Relaxed structures: Sr2InTaO6

In Sr2InTaO6, one O atom in 24 (3-fold site) was replaced by S or Se. All runs used one cell of 40 atoms, in which the atoms and the lattice relaxed.

Sr2InTaO6 (C2/m), relaxed in r2SCAN (VASP):
{"group": "C2/m", "cell": {"a": 9.94, "b": 5.755, "c": 5.795, "beta": 125.38}, "sites": [["In", "2a", 0, 0, 0], ["O", "4i", 0.239, 0.5, 0.815], ["O", "8j", 0.0414, 0.2584, 0.3028], ["Sr", "4i", 0.2496, 0, 0.7411], ["Ta", "2d", 0, 0.5, 0.5]]}

S substituting for O (3-fold site) in Sr2InTaO6 (C2/m), 1 in 24, relaxed in r2SCAN (VASP):
40
Lattice="3.3494 5.7534 -4.7414 3.3494 -5.7534 -4.7414 -10.1117 0 -0.1461" pbc="T T T"
S -1.404 0 -8.816
O -4.137 -1.47 -8.245
Sr 3.378 0 -8.24
O -4.137 1.47 -8.245
O 1.167 -1.391 -7.97
O 1.167 1.391 -7.97
Ta 0.16 0 -6.97
Sr -3.325 0 -6.154
O 3.953 -1.498 -6.142
O -1.001 -1.383 -6.134
O -1.001 1.383 -6.134
O 3.953 1.498 -6.142
Sr 1.685 -2.9 -5.967
Sr 1.685 2.9 -5.967
O -3.723 -2.852 -5.792
O -3.723 2.852 -5.792
O 1.41 0 -5.523
In -6.709 0 -4.88
In -1.711 -2.92 -4.784
In -1.711 2.92 -4.784
O 0.304 -2.91 -3.879
O -4.752 0 -3.945
O 0.304 2.91 -3.879
Sr -5.103 -2.841 -3.617
Sr -5.103 2.841 -3.617
O -7.349 -1.511 -3.472
Sr -0.107 0 -3.546
O -7.349 1.511 -3.472
O -2.346 -1.403 -3.387
O -2.346 1.403 -3.387
Ta -3.391 0 -2.476
Ta 1.642 -2.873 -2.379
Ta 1.642 2.873 -2.379
Sr -6.593 0 -1.614
O 0.486 -1.496 -1.545
O -4.478 -1.399 -1.536
O -4.478 1.399 -1.536
O 0.486 1.496 -1.545
O -2.107 0 -0.967
In -0.185 0 -0.118

S substituting for O (3-fold site) in Sr2InTaO6 (C2/m), 1 in 24, relaxed in PBEsol (VASP):
40
Lattice="3.336 5.7331 -4.7316 3.336 -5.7331 -4.7316 -10.0616 0 -0.1389" pbc="T T T"
S -1.37 0 -8.816
O -4.082 -1.46 -8.197
Sr 3.361 0 -8.21
O -4.082 1.46 -8.197
O 1.175 -1.387 -7.938
O 1.175 1.387 -7.938
Ta 0.157 0 -6.948
O 3.912 -1.492 -6.147
O -1.021 -1.379 -6.137
Sr -3.295 0 -6.147
O -1.021 1.379 -6.137
O 3.912 1.492 -6.147
Sr 1.686 -2.891 -5.96
Sr 1.686 2.891 -5.96
O -3.72 -2.843 -5.752
O -3.72 2.843 -5.752
O 1.388 0 -5.485
In -6.668 0 -4.865
In -1.701 -2.914 -4.771
In -1.701 2.914 -4.771
O -4.703 0 -3.957
O 0.322 -2.908 -3.889
O 0.322 2.908 -3.889
Sr -5.079 -2.847 -3.596
Sr -5.079 2.847 -3.596
O -7.291 -1.51 -3.451
Sr -0.111 0 -3.527
O -7.291 1.51 -3.451
O -2.306 -1.4 -3.36
O -2.306 1.4 -3.36
Ta -3.372 0 -2.471
Ta 1.638 -2.863 -2.372
Ta 1.638 2.863 -2.372
O 0.472 -1.488 -1.553
Sr -6.556 0 -1.621
O 0.472 1.488 -1.553
O -4.472 -1.397 -1.548
O -4.472 1.397 -1.548
O -2.115 0 -0.939
In -0.185 0 -0.112

Se substituting for O (3-fold site) in Sr2InTaO6 (C2/m), 1 in 24, relaxed in r2SCAN (VASP):
40
Lattice="3.3488 5.7568 -4.7502 3.3488 -5.7568 -4.7502 -10.1629 0 -0.1834" pbc="T T T"
Se -1.425 0 -8.887
O -4.23 -1.463 -8.317
O -4.23 1.463 -8.317
Sr 3.377 0 -8.249
O 1.172 -1.392 -7.964
O 1.172 1.392 -7.964
Ta 0.172 0 -6.948
Sr -3.36 0 -6.201
O 3.954 -1.503 -6.142
O -0.996 -1.379 -6.122
O -0.996 1.379 -6.122
O 3.954 1.503 -6.142
Sr 1.672 -2.901 -5.974
Sr 1.672 2.901 -5.974
O -3.759 -2.831 -5.855
O -3.759 2.831 -5.855
O 1.417 0 -5.509
In -6.755 0 -4.93
In -1.735 -2.933 -4.802
In -1.735 2.933 -4.802
O -4.803 0 -3.963
O 0.287 -2.919 -3.888
O 0.287 2.919 -3.888
Sr -5.138 -2.796 -3.661
Sr -5.138 2.796 -3.661
Sr -0.138 0 -3.564
O -7.397 -1.522 -3.524
O -7.397 1.522 -3.524
O -2.391 -1.408 -3.417
O -2.391 1.408 -3.417
Ta -3.415 0 -2.499
Ta 1.636 -2.877 -2.389
Ta 1.636 2.877 -2.389
Sr -6.598 0 -1.722
O 0.462 -1.5 -1.574
O -4.51 -1.4 -1.56
O -4.51 1.4 -1.56
O 0.462 1.5 -1.574
O -2.14 0 -0.994
In -0.227 0 -0.146

Se substituting for O (3-fold site) in Sr2InTaO6 (C2/m), 1 in 24, relaxed in PBEsol (VASP):
40
Lattice="3.3357 5.7362 -4.7416 3.3357 -5.7362 -4.7416 -10.1097 0 -0.1737" pbc="T T T"
Se -1.384 0 -8.893
O -4.167 -1.452 -8.265
O -4.167 1.452 -8.265
Sr 3.362 0 -8.22
O 1.179 -1.387 -7.932
O 1.179 1.387 -7.932
Ta 0.168 0 -6.924
O 3.912 -1.497 -6.15
Sr -3.324 0 -6.198
O 3.912 1.497 -6.15
O -1.018 -1.376 -6.127
O -1.018 1.376 -6.127
Sr 1.675 -2.893 -5.968
Sr 1.675 2.893 -5.968
O -3.754 -2.823 -5.814
O -3.754 2.823 -5.814
O 1.395 0 -5.47
In -6.71 0 -4.916
In -1.725 -2.929 -4.787
In -1.725 2.929 -4.787
O -4.751 0 -3.973
O 0.305 -2.92 -3.899
O 0.305 2.92 -3.899
Sr -5.113 -2.804 -3.637
Sr -5.113 2.804 -3.637
O -7.337 -1.522 -3.505
Sr -0.141 0 -3.543
O -7.337 1.522 -3.505
O -2.347 -1.405 -3.388
O -2.347 1.405 -3.388
Ta -3.393 0 -2.493
Ta 1.632 -2.867 -2.382
Ta 1.632 2.867 -2.382
Sr -6.557 0 -1.733
O 0.449 -1.492 -1.583
O -4.5 -1.4 -1.572
O -4.5 1.4 -1.572
O 0.449 1.492 -1.583
O -2.148 0 -0.962
In -0.226 0 -0.139
